Relaxed structures: MgAg2SnS4

In MgAg2SnS4, every Sn atom was replaced by Si or Ge. Each began in the structure of MgAg2SnS4, and the atoms and the lattice relaxed within its symmetry.

MgAg2SnS4 (I-4), relaxed in r2SCAN (VASP):
{"group": "I-4", "cell": {"a": 5.833, "c": 11.205}, "sites": [["Ag", "2a", 0, 0, 0], ["Ag", "2d", 0, 0.5, 0.75], ["Mg", "2b", 0, 0, 0.5], ["S", "8g", 0.2306, 0.2537, 0.3747], ["Sn", "2c", 0, 0.5, 0.25]]}

MgAg2SnS4 (I-4), relaxed in BEEF-vdW (VASP):
{"group": "I-4", "cell": {"a": 5.947, "c": 11.318}, "sites": [["Ag", "2a", 0, 0, 0], ["Ag", "2d", 0, 0.5, 0.75], ["Mg", "2b", 0, 0, 0.5], ["S", "8g", 0.2266, 0.2533, 0.3751], ["Sn", "2c", 0, 0.5, 0.25]]}

MgAg2SnS4 (I-4), relaxed in LDA (GPAW):
{"group": "I-4", "cell": {"a": 5.667, "c": 11.174}, "sites": [["Ag", "2a", 0, 0, 0], ["Ag", "2d", 0, 0.5, 0.75], ["Mg", "2b", 0, 0, 0.5], ["S", "8g", 0.2407, 0.2524, 0.3749], ["Sn", "2c", 0, 0.5, 0.25]]}

MgAg2SiS4 (I-4), relaxed in BEEF-vdW (VASP):
{"group": "I-4", "cell": {"a": 5.813, "c": 10.669}, "sites": [["Ag", "2a", 0, 0, 0], ["Ag", "2d", 0, 0.5, 0.75], ["Mg", "2b", 0, 0, 0.5], ["S", "8g", 0.2038, 0.2764, 0.3653], ["Si", "2c", 0, 0.5, 0.25]]}

MgAg2SiS4 (I-4), relaxed in LDA (GPAW):
{"group": "I-4", "cell": {"a": 5.53, "c": 10.672}, "sites": [["Ag", "2a", 0, 0, 0], ["Ag", "2d", 0, 0.5, 0.75], ["Mg", "2b", 0, 0, 0.5], ["S", "8g", 0.219, 0.2738, 0.3653], ["Si", "2c", 0, 0.5, 0.25]]}

MgAg2GeS4 (I-4), relaxed in PBEsol (VASP):
{"group": "I-4", "cell": {"a": 5.647, "c": 10.907}, "sites": [["Ag", "2a", 0, 0, 0], ["Ag", "2d", 0, 0.5, 0.75], ["Ge", "2c", 0, 0.5, 0.25], ["Mg", "2b", 0, 0, 0.5], ["S", "8g", 0.225, 0.2679, 0.3685]]}

MgAg2GeS4 (I-4), relaxed in BEEF-vdW (VASP):
{"group": "I-4", "cell": {"a": 5.863, "c": 10.896}, "sites": [["Ag", "2a", 0, 0, 0], ["Ag", "2d", 0, 0.5, 0.75], ["Ge", "2c", 0, 0.5, 0.25], ["Mg", "2b", 0, 0, 0.5], ["S", "8g", 0.2131, 0.2683, 0.3692]]}

MgAg2GeS4 (I-4), relaxed in LDA (GPAW):
{"group": "I-4", "cell": {"a": 5.574, "c": 10.854}, "sites": [["Ag", "2a", 0, 0, 0], ["Ag", "2d", 0, 0.5, 0.75], ["Ge", "2c", 0, 0.5, 0.25], ["Mg", "2b", 0, 0, 0.5], ["S", "8g", 0.2276, 0.2664, 0.3689]]}

MgAg2GeS4 (I-4), held on the lattice of MgAg2SnS4, relaxed in r2SCAN (VASP):
{"group": "I-4", "cell": {"a": 5.833, "c": 11.205}, "sites": [["Ag", "2a", 0, 0, 0], ["Ag", "2d", 0, 0.5, 0.75], ["Ge", "2c", 0, 0.5, 0.25], ["Mg", "2b", 0, 0, 0.5], ["S", "8g", 0.2144, 0.2703, 0.3676]]}

MgAg2GeS4 (I-4), held on the lattice of MgAg2SnS4, relaxed in PBEsol (VASP):
{"group": "I-4", "cell": {"a": 5.741, "c": 11.261}, "sites": [["Ag", "2a", 0, 0, 0], ["Ag", "2d", 0, 0.5, 0.75], ["Ge", "2c", 0, 0.5, 0.25], ["Mg", "2b", 0, 0, 0.5], ["S", "8g", 0.2233, 0.2698, 0.3675]]}

MgAg2GeS4 (I-4), held on the lattice of MgAg2SnS4, relaxed in BEEF-vdW (VASP):
{"group": "I-4", "cell": {"a": 5.947, "c": 11.319}, "sites": [["Ag", "2a", 0, 0, 0], ["Ag", "2d", 0, 0.5, 0.75], ["Ge", "2c", 0, 0.5, 0.25], ["Mg", "2b", 0, 0, 0.5], ["S", "8g", 0.2097, 0.2696, 0.3682]]}

MgAg2GeS4 (I-4), held on the lattice of MgAg2SnS4, relaxed in LDA (GPAW):
{"group": "I-4", "cell": {"a": 5.667, "c": 11.174}, "sites": [["Ag", "2a", 0, 0, 0], ["Ag", "2d", 0, 0.5, 0.75], ["Ge", "2c", 0, 0.5, 0.25], ["Mg", "2b", 0, 0, 0.5], ["S", "8g", 0.2265, 0.2685, 0.368]]}
